Computed properties of Ge4SSe2Te (I-42m)

Ge4SSe2Te was derived from Cd4SSe2Te (I-42m) by replacing Cd by Ge.

Method
r2SCAN: meta-GGA DFT (VASP), gave the structure
PBEsol: plane-wave DFT (GPAW), relaxed for itself
PET-OMat-S: machine-learned potential, relaxed for itself
r2SCAN-L: meta-GGA DFT (VASP), relaxed for itself

Computing times, on virtual CPUs of a shared AMD EPYC server
Method | k-points | One run
r2SCAN (VASP) | 9×9×9 | not given
r2SCAN (GPAW) | 9×9×9 | 5.9 min on 8 CPUs
PBEsol (GPAW) | 9×9×9 | 5.4 min on 2 CPUs
LAK (VASP) | 9×9×9 | not given
r2SCAN-L (VASP) | 9×9×9 | not given
HSE06 (VASP) | 5×5×5 | not given
PET-OMat-S | n/a | under 1 s on 1 CPU
One run is the wall time to compute the 8-atom cell from scratch, at fixed geometry with those k-points, plus any analysis of its bands, orbitals and charges, which differs between methods.

The cell's proportions changed by 42% as it relaxed. A machine-learned potential finds that this structure, once disturbed, distorts and gains at least 184 meV per atom. The formation energy's elemental references include the S8 molecule. r2SCAN-L is an orbital-free form of r2SCAN, which takes the density's Laplacian in place of the kinetic energy density. The density of states is a broadened average over interpolated bands, and can be 20% or more from the value at the Fermi level itself.

Structure
The crystal is tetragonal (I-42m). Its primitive cell in extended XYZ format, in Å:
8
Lattice="-2.7326 2.7326 7.4557 2.7326 -2.7326 7.4557 2.7326 2.7326 -7.4557" pbc="T T T"
S 0 0 7.456
Se 2.733 0 3.728
Se 0 2.733 3.728
Ge 1.194 -1.194 5.559
Ge 1.538 1.538 1.897
Ge -1.194 1.194 5.559
Ge 1.194 1.194 9.353
Te 0 0 0

Stability
The polar vibrations of monochalcogenides of Ge, Sn or Pb are sensitive to the pseudopotential, the basis and, with a narrow gap or none, the k-mesh. Under one functional, two programs can differ on them by tens of cm⁻¹, and even on whether the cell is stable, so a difference between methods needn't come from the functional. At 0 K, PBEsol finds it unstable, with imaginary vibration at the zone centre (down to 112i cm⁻¹). In r2SCAN it is unstable against its elements.

Properties
Property | Method and value
Formation energy (eV/atom) | r2SCAN gives 0.160, PBEsol gives 0.078, PET-OMat-S gives 0.041, r2SCAN-L gives 0.118
Volume per atom (Å³) | r2SCAN gives 27.84, PBEsol gives 26.18, PET-OMat-S gives 30.45, r2SCAN-L gives 28.33
Density of states at E_F (states/eV per atom) | r2SCAN gives 0.41, PBEsol gives 0.44, r2SCAN-L gives 0.41
Highest phonon at Γ (cm⁻¹) | PBEsol gives 212, PET-OMat-S gives 175

It has no band gap in r2SCAN.